RuCu (C2/m)

RuCu was built from NiCu (C2/m; itself made from Ni by substitution) by replacing Ni by Ru.

PBE: plane-wave DFT (Quantum ESPRESSO), gave the structure
MACE-MPA-0: machine-learned potential, relaxed for itself

Computing times, on virtual CPUs of a shared server
Method | k-points | One run
PBE (Quantum ESPRESSO) | 14×14×8 | 2.8 min on 8 CPUs
revTPSS (VASP) | 14×14×8 | not given
MACE-MPA-0 | n/a | under 1 s on 1 CPU
One run is the wall time to compute the 4-atom cell from scratch, at fixed geometry with those k-points, plus any analysis of its bands, orbitals and charges, which differs between methods.

The density of states is a broadened average over interpolated bands, and can be 20% or more from the value at the Fermi level itself. The Fermi velocity is from interpolated bands, which at times puts it 10 to 20% too low.

The crystal is monoclinic (C2/m). Its primitive cell in POSCAR format:
RuCu
1.0
-0.7476 -1.3385 -4.2729
-0.7476 1.3385 -4.2729
4.5596 0 -0.0026
Ru Cu
2 2
Direct
0.8737 0.8737 0.5977
0.1263 0.1263 0.4023
0.3741 0.3741 0.0996
0.6259 0.6259 0.9004

At 0 K, MACE-MPA-0 finds no imaginary vibration in a supercell of 32 atoms. In PBE it is unstable against its elements.

Property | PBE | MACE-MPA-0
Formation energy (eV/atom) | 0.214 | 0.222
Volume per atom (Å³) | 13.04 | 13.00
Bulk modulus (GPa) | n/a | 194
Density of states at E_F (states/eV per atom) | 0.85 | n/a
Mean Fermi velocity (10⁵ m/s) | 3.3 | n/a

It has no band gap in PBE, and the states at the Fermi level are mainly Ru d.